Relaxed structures: MoFeRh14

One point defect at a time was put into MoFeRh14: Rh vacancy (site 1 of 5); Fe-on-Rh antisite (site 4 of 5). The perfect cell has 32 atoms. Its lattice was held, and the atoms relaxed.

MoFeRh14 (P4/mmm), spin-polarized, relaxed in r2SCAN (doubtful):
{"group": "P4/mmm", "cell": {"a": 5.392, "c": 7.572}, "sites": [["Fe", "1c", 0.5, 0.5, 0], ["Mo", "1a", 0, 0, 0], ["Rh", "1b", 0, 0, 0.5], ["Rh", "1d", 0.5, 0.5, 0.5], ["Rh", "2e", 0, 0.5, 0.5], ["Rh", "2f", 0, 0.5, 0], ["Rh", "8r", 0.2499, 0.2499, 0.2473]]}

MoFeRh14 (P4/mmm), spin-polarized, relaxed in PBEsol:
{"group": "P4/mmm", "cell": {"a": 5.357, "c": 7.529}, "sites": [["Fe", "1c", 0.5, 0.5, 0], ["Mo", "1a", 0, 0, 0], ["Rh", "1b", 0, 0, 0.5], ["Rh", "1d", 0.5, 0.5, 0.5], ["Rh", "2e", 0, 0.5, 0.5], ["Rh", "2f", 0, 0.5, 0], ["Rh", "8r", 0.2504, 0.2504, 0.2471]]}

A neutral Rh vacancy (site 1 of 5) in MoFeRh14 (P4/mmm), 32-atom cell, spin-polarized, relaxed in r2SCAN:
{"group": "I4/mmm", "cell": {"a": 7.625, "c": 15.143}, "sites": [["Fe", "4d", 0, 0.5, 0.25], ["Mo", "4e", 0, 0, 0.2477], ["Rh", "2b", 0, 0, 0.5], ["Rh", "4c", 0, 0.5, 0], ["Rh", "8f", 0.25, 0.25, 0.25], ["Rh", "8h", 0.2484, 0.2484, 0], ["Rh", "16n", 0, 0.2493, 0.1252], ["Rh", "16n", 0, 0.2497, 0.3735]]}

A neutral Rh vacancy (site 1 of 5) in MoFeRh14 (P4/mmm), 32-atom cell, spin-polarized, relaxed in PBEsol:
{"group": "I4/mmm", "cell": {"a": 7.575, "c": 15.057}, "sites": [["Fe", "4d", 0, 0.5, 0.25], ["Mo", "4e", 0, 0, 0.248], ["Rh", "2b", 0, 0, 0.5], ["Rh", "4c", 0, 0.5, 0], ["Rh", "8f", 0.25, 0.25, 0.25], ["Rh", "8h", 0.2484, 0.2484, 0], ["Rh", "16n", 0, 0.2498, 0.1253], ["Rh", "16n", 0, 0.2506, 0.3734]]}

A neutral Fe-on-Rh antisite (site 4 of 5) in MoFeRh14 (P4/mmm), 32-atom cell, spin-polarized, relaxed in r2SCAN (doubtful):
{"group": "Fmmm", "cell": {"a": 10.784, "b": 10.784, "c": 15.143}, "sites": [["Fe", "4a", 0, 0, 0], ["Fe", "8h", 0, 0.2479, 0.5], ["Mo", "8g", 0.2496, 0, 0], ["Rh", "4b", 0, 0, 0.5], ["Rh", "8c", 0, 0.25, 0.25], ["Rh", "8d", 0.25, 0, 0.25], ["Rh", "8e", 0.25, 0.25, 0], ["Rh", "8f", 0.25, 0.25, 0.25], ["Rh", "8i", 0, 0, 0.2495], ["Rh", "32p", 0.1238, 0.1243, 0.1223], ["Rh", "32p", 0.1252, 0.125, 0.3758]]}

A neutral Fe-on-Rh antisite (site 4 of 5) in MoFeRh14 (P4/mmm), 32-atom cell, spin-polarized, relaxed in PBEsol:
{"group": "Fmmm", "cell": {"a": 10.713, "b": 10.713, "c": 15.057}, "sites": [["Fe", "4a", 0, 0, 0], ["Fe", "8h", 0, 0.2497, 0.5], ["Mo", "8g", 0.2479, 0, 0], ["Rh", "4b", 0, 0, 0.5], ["Rh", "8c", 0, 0.25, 0.25], ["Rh", "8d", 0.25, 0, 0.25], ["Rh", "8e", 0.25, 0.25, 0], ["Rh", "8f", 0.25, 0.25, 0.25], ["Rh", "8i", 0, 0, 0.2498], ["Rh", "32p", 0.1235, 0.1243, 0.1219], ["Rh", "32p", 0.1248, 0.1254, 0.376]]}
